Relaxed structures: CaNiN

In CaNiN, one Ni atom in 8 was replaced by Mg, Co or Cu. All runs used one cell of 24 atoms, in which the atoms and the lattice relaxed.

Mg substituting for Ni in CaNiN (P42/mmc), 1 in 8, spin-polarized, relaxed in r2SCAN:
{"group": "Immm", "cell": {"a": 7.03, "b": 7.379, "c": 13.799}, "sites": [["Ca", "16o", 0.2468, 0.2637, 0.1265], ["Mg", "2b", 0, 0.5, 0.5], ["N", "4g", 0, 0.2509, 0], ["N", "4h", 0, 0.2407, 0.5], ["N", "8m", 0.25, 0.5, 0.2588], ["Ni", "2a", 0, 0, 0], ["Ni", "2c", 0, 0, 0.5], ["Ni", "2d", 0, 0.5, 0], ["Ni", "4i", 0, 0, 0.2424], ["Ni", "4j", 0, 0.5, 0.2625]]}

Mg substituting for Ni in CaNiN (P42/mmc), 1 in 8, spin-polarized, relaxed in PBEsol:
{"group": "Immm", "cell": {"a": 7.003, "b": 7.32, "c": 13.657}, "sites": [["Ca", "16o", 0.2474, 0.2645, 0.3739], ["Mg", "2d", 0, 0.5, 0], ["N", "4g", 0, 0.2408, 0], ["N", "4h", 0, 0.2507, 0.5], ["N", "8m", 0.25, 0.5, 0.2407], ["Ni", "2a", 0, 0, 0], ["Ni", "2b", 0, 0.5, 0.5], ["Ni", "2c", 0, 0, 0.5], ["Ni", "4i", 0, 0, 0.2582], ["Ni", "4j", 0, 0.5, 0.2373]]}

Co substituting for Ni in CaNiN (P42/mmc), 1 in 8, spin-polarized, relaxed in r2SCAN:
{"group": "Immm", "cell": {"a": 7.057, "b": 7.067, "c": 14.055}, "sites": [["Ca", "16o", 0.2491, 0.2489, 0.3748], ["Co", "2d", 0, 0.5, 0], ["N", "4g", 0, 0.2524, 0], ["N", "4h", 0, 0.25, 0.5], ["N", "8m", 0.2499, 0, 0.2494], ["Ni", "2a", 0, 0, 0], ["Ni", "2b", 0, 0.5, 0.5], ["Ni", "2c", 0, 0, 0.5], ["Ni", "4i", 0, 0, 0.2488], ["Ni", "4j", 0, 0.5, 0.2505]]}

Co substituting for Ni in CaNiN (P42/mmc), 1 in 8, spin-polarized, relaxed in PBEsol:
{"group": "Immm", "cell": {"a": 7.006, "b": 7.024, "c": 13.94}, "sites": [["Ca", "16o", 0.2483, 0.25, 0.1251], ["Co", "2d", 0, 0.5, 0], ["N", "4e", 0.25, 0, 0], ["N", "4f", 0.2473, 0.5, 0], ["N", "8l", 0, 0.25, 0.2509], ["Ni", "2a", 0, 0, 0], ["Ni", "2b", 0, 0.5, 0.5], ["Ni", "2c", 0, 0, 0.5], ["Ni", "4i", 0, 0, 0.2514], ["Ni", "4j", 0, 0.5, 0.2509]]}

Cu substituting for Ni in CaNiN (P42/mmc), 1 in 8, spin-polarized, relaxed in r2SCAN:
{"group": "Immm", "cell": {"a": 7.045, "b": 7.182, "c": 13.942}, "sites": [["Ca", "16o", 0.2486, 0.2525, 0.1252], ["Cu", "2b", 0, 0.5, 0.5], ["N", "4g", 0, 0.2502, 0], ["N", "4h", 0, 0.2468, 0.5], ["N", "8m", 0.25, 0.5, 0.2514], ["Ni", "2a", 0, 0, 0], ["Ni", "2c", 0, 0, 0.5], ["Ni", "2d", 0, 0.5, 0], ["Ni", "4i", 0, 0, 0.2487], ["Ni", "4j", 0, 0.5, 0.2519]]}

Cu substituting for Ni in CaNiN (P42/mmc), 1 in 8, spin-polarized, relaxed in PBEsol:
{"group": "Immm", "cell": {"a": 7.017, "b": 7.099, "c": 13.85}, "sites": [["Ca", "16o", 0.25, 0.253, 0.3748], ["Cu", "2d", 0, 0.5, 0], ["N", "4g", 0, 0.248, 0], ["N", "4h", 0, 0.25, 0.5], ["N", "8m", 0.25, 0.5, 0.2484], ["Ni", "2a", 0, 0, 0], ["Ni", "2b", 0, 0.5, 0.5], ["Ni", "2c", 0, 0, 0.5], ["Ni", "4i", 0, 0, 0.2517], ["Ni", "4j", 0, 0.5, 0.2482]]}
